Relaxed structures: Mg5ZnIn2

One point defect at a time was put into Mg5ZnIn2: Zn-on-Mg antisite (next to 8 Mg and 4 Zn); Zn-on-In antisite. The perfect cell has 32 atoms. Its lattice was held, and the atoms relaxed.

Mg5ZnIn2 (C2/m), relaxed in r2SCAN+rVV10:
{"group": "C2/m", "cell": {"a": 6.234, "b": 6.237, "c": 9.24, "beta": 109.35}, "sites": [["In", "4i", 0.249, 0, 0.4975], ["Mg", "2a", 0, 0, 0], ["Mg", "8j", 0.1308, 0.2502, 0.7606], ["Zn", "2b", 0, 0.5, 0]]}

A neutral Zn-on-Mg antisite (next to 8 Mg and 4 Zn) in Mg5ZnIn2 (C2/m), 32-atom cell, relaxed in r2SCAN:
{"group": "C2/m", "cell": {"a": 12.517, "b": 12.522, "c": 9.304, "beta": 110.02}, "sites": [["In", "4i", 0.1225, 0, 0.4972], ["In", "4i", 0.127, 0.5, 0.501], ["In", "8j", 0.126, 0.2485, 0.5032], ["Mg", "2b", 0, 0.5, 0], ["Mg", "4e", 0.25, 0.25, 0], ["Mg", "8j", 0.0649, 0.1216, 0.7741], ["Mg", "8j", 0.0651, 0.3743, 0.7586], ["Mg", "8j", 0.1784, 0.1218, 0.2254], ["Mg", "8j", 0.1863, 0.3742, 0.2409], ["Zn", "2a", 0, 0, 0], ["Zn", "4g", 0, 0.2568, 0], ["Zn", "4i", 0.2446, 0.5, 0.9998]]}

A neutral Zn-on-Mg antisite (next to 8 Mg and 4 Zn) in Mg5ZnIn2 (C2/m), 32-atom cell, relaxed in PBEsol:
{"group": "C2/m", "cell": {"a": 12.49, "b": 12.485, "c": 9.285, "beta": 109.98}, "sites": [["In", "4i", 0.1226, 0, 0.4976], ["In", "4i", 0.1272, 0.5, 0.5014], ["In", "8j", 0.1258, 0.2484, 0.5028], ["Mg", "2b", 0, 0.5, 0], ["Mg", "4e", 0.25, 0.25, 0], ["Mg", "8j", 0.0649, 0.1217, 0.7731], ["Mg", "8j", 0.0649, 0.3744, 0.758], ["Mg", "8j", 0.1786, 0.1219, 0.2265], ["Mg", "8j", 0.1863, 0.3743, 0.2415], ["Zn", "2a", 0, 0, 0], ["Zn", "4g", 0, 0.2565, 0], ["Zn", "4i", 0.2447, 0.5, 0.9999]]}

A neutral Zn-on-Mg antisite (next to 8 Mg and 4 Zn) in Mg5ZnIn2 (C2/m), 32-atom cell, relaxed in r2SCAN+rVV10:
{"group": "C2/m", "cell": {"a": 12.467, "b": 12.473, "c": 9.277, "beta": 109.99}, "sites": [["In", "4i", 0.1226, 0, 0.4973], ["In", "4i", 0.1269, 0.5, 0.5008], ["In", "8j", 0.126, 0.2485, 0.5032], ["Mg", "2b", 0, 0.5, 0], ["Mg", "4e", 0.25, 0.25, 0], ["Mg", "8j", 0.0649, 0.1216, 0.7737], ["Mg", "8j", 0.0651, 0.3743, 0.7585], ["Mg", "8j", 0.1785, 0.1218, 0.2259], ["Mg", "8j", 0.1863, 0.3742, 0.2409], ["Zn", "2a", 0, 0, 0], ["Zn", "4g", 0, 0.2564, 0], ["Zn", "4i", 0.245, 0.5, 0.9998]]}

A neutral Zn-on-In antisite in Mg5ZnIn2 (C2/m), 32-atom cell, relaxed in r2SCAN:
32
Lattice="-0.0018 -8.8527 0.0202 -8.8527 -0.0018 -0.0202 -2.2326 2.2326 -8.7517" pbc="T T T"
Mg -6.664 2.23 -8.753
Zn -4.449 -4.405 -8.734
Mg -6.662 -2.193 -8.749
Mg -2.232 -2.189 -8.733
Mg -8.903 -6.625 -6.622
Mg -4.415 -6.625 -6.616
Mg -6.657 -4.415 -6.636
Mg -2.23 -4.44 -6.616
Mg -8.876 -2.2 -6.643
Mg -4.439 -2.197 -6.636
Mg -6.654 0.021 -6.643
Mg -2.23 0.049 -6.622
In -6.65 -6.63 -4.395
Zn -2.223 -6.631 -4.39
In -8.935 -4.486 -4.359
In -6.648 -2.207 -4.403
In -2.224 -2.205 -4.395
In -8.93 0.075 -4.37
In -4.368 0.08 -4.359
In -4.372 -4.482 -4.345
Mg -8.889 -6.637 -2.121
Mg -4.4 -6.639 -2.109
Mg -2.216 -4.455 -2.109
Mg -6.644 -4.432 -2.118
Mg -8.866 -2.216 -2.133
Mg -4.422 -2.211 -2.118
Mg -6.639 0.012 -2.133
Mg -2.218 0.035 -2.121
Zn -6.636 -6.64 -0.008
Zn -6.638 -2.217 -0.021
Zn -2.215 -2.219 -0.008
Mg -8.849 -0.005 -0.031

A neutral Zn-on-In antisite in Mg5ZnIn2 (C2/m), 32-atom cell, relaxed in PBEsol:
32
Lattice="0.0018 -8.8301 0.0179 -8.8301 0.0018 -0.0179 -2.2256 2.2256 -8.7349" pbc="T T T"
Zn -4.436 -4.392 -8.718
Mg -6.642 -2.187 -8.732
Mg -2.223 -2.185 -8.717
Mg -6.645 2.224 -8.735
Mg -8.876 -6.606 -6.607
Mg -4.398 -6.609 -6.602
Mg -6.636 -4.403 -6.618
Mg -2.22 -4.43 -6.602
Mg -8.849 -2.193 -6.624
Mg -4.425 -2.192 -6.618
Mg -6.635 0.02 -6.624
Mg -2.222 0.048 -6.607
In -6.629 -6.612 -4.383
Zn -2.214 -6.614 -4.378
In -8.909 -4.473 -4.353
In -6.629 -2.199 -4.39
In -2.216 -2.199 -4.383
In -8.906 0.078 -4.365
In -4.356 0.081 -4.353
In -4.357 -4.471 -4.34
Mg -8.865 -6.615 -2.121
Mg -4.386 -6.619 -2.11
Mg -6.625 -4.417 -2.118
Mg -2.209 -4.443 -2.11
Mg -8.842 -2.206 -2.131
Mg -4.411 -2.203 -2.118
Mg -6.622 0.013 -2.131
Mg -2.213 0.036 -2.121
Zn -6.614 -6.62 -0.008
Zn -6.619 -2.209 -0.02
Zn -2.208 -2.214 -0.008
Mg -8.827 -0.001 -0.031

A neutral Zn-on-In antisite in Mg5ZnIn2 (C2/m), 32-atom cell, relaxed in r2SCAN+rVV10:
32
Lattice="-0.0022 -8.8177 0.0197 -8.8177 -0.0022 -0.0197 -2.2232 2.2232 -8.7281" pbc="T T T"
Mg -6.639 -6.597 -8.709
Zn -4.432 -4.388 -8.709
Mg -6.635 -2.185 -8.726
Mg -2.223 -2.181 -8.709
Mg -8.868 -6.6 -6.603
Mg -4.397 -6.6 -6.597
Mg -6.631 -4.399 -6.617
Mg -2.22 -4.423 -6.597
Mg -8.84 -2.192 -6.624
Mg -4.421 -2.189 -6.617
Mg -6.628 0.02 -6.624
Mg -2.22 0.048 -6.603
In -6.623 -6.605 -4.383
Zn -2.215 -6.605 -4.379
In -6.621 -2.199 -4.391
In -2.215 -2.197 -4.383
In -8.894 0.074 -4.358
In -8.899 -4.468 -4.347
In -4.355 -4.464 -4.333
In -4.352 0.079 -4.347
Mg -8.855 -6.611 -2.117
Mg -4.383 -6.613 -2.105
Mg -6.618 -4.415 -2.113
Mg -2.207 -4.437 -2.105
Mg -8.831 -2.207 -2.128
Mg -4.405 -2.202 -2.113
Mg -6.613 0.011 -2.128
Mg -2.209 0.035 -2.117
Zn -6.61 -6.615 -0.008
Zn -6.612 -2.208 -0.02
Zn -2.205 -2.21 -0.008
Mg -8.814 -0.006 -0.031
